Cubic AgAl5Te8 from first principles

This crystal was modelled from AgAl5Se8 (F-43m; itself made from AgIn5S8 by substitution) by replacing Se by Te.

Method
GPAW relaxed the cell in PBE, with GPAW's PBE PAW data sets, plane waves to 500 eV, Gaussian smearing of 0.1 eV. A copy was also relaxed with the machine-learned potential PET-MAD-S 1.6 and MS2 (VASP).

Computing times, on virtual CPUs of a shared server
Method | k-points | One run
PBE (GPAW) | 5×5×5 | 2 min on 2 CPUs
MS2 (VASP) | 5×5×5 | not given
PET-MAD-S 1.6 | n/a | under 1 s on 1 CPU
One run is the wall time to compute the 14-atom cell from scratch, at fixed geometry with those k-points, plus any analysis of its bands, orbitals and charges, which differs between methods.

The density of states is a broadened average over interpolated bands, and can be 20% or more from the value at the Fermi level itself. The orbitals' densities at the program's own Fermi level add up to more than the PBE density of states. Two such values in three are over 10% too low, and some by half. Spin-orbit coupling is left out of the properties listed below, though the crystal holds Te.

Structure
The crystal is cubic (F-43m). Its primitive cell in fractional coordinates:
a, b, c = 8.287, 8.287, 8.287 Å; α, β, γ = 60°, 60°, 60°
Al 0 0 0
Al 0.6182 0.6182 0.1455
Al 0.6182 0.1455 0.6182
Al 0.6182 0.6182 0.6182
Al 0.1455 0.6182 0.6182
Te 0.8475 0.3842 0.3842
Te 0.3842 0.3842 0.3842
Te 0.3842 0.8475 0.3842
Te 0.3842 0.3842 0.8475
Te 0.8656 0.8656 0.4032
Te 0.8656 0.8656 0.8656
Te 0.8656 0.4032 0.8656
Te 0.4032 0.8656 0.8656
Ag 0.25 0.25 0.25

Properties
Band gap (eV): PBE gives 0.00, MS2 gives 0.40
Formation energy (eV/atom): PBE gives −0.350, PET-MAD-S 1.6 gives −0.457
Volume per atom (Å³): PBE gives 28.74, PET-MAD-S 1.6 gives 28.32, MS2 gives 27.58
Bulk modulus (GPa): PET-MAD-S 1.6 gives 55
Density of states within 0.4 eV of E_F (states/eV per atom): PBE gives 0.09

It has no band gap in PBE, and the states at the Fermi level are mainly Te p and Al s.

Stability
At 0 K, PET-MAD-S 1.6 finds no imaginary vibration at the zone centre.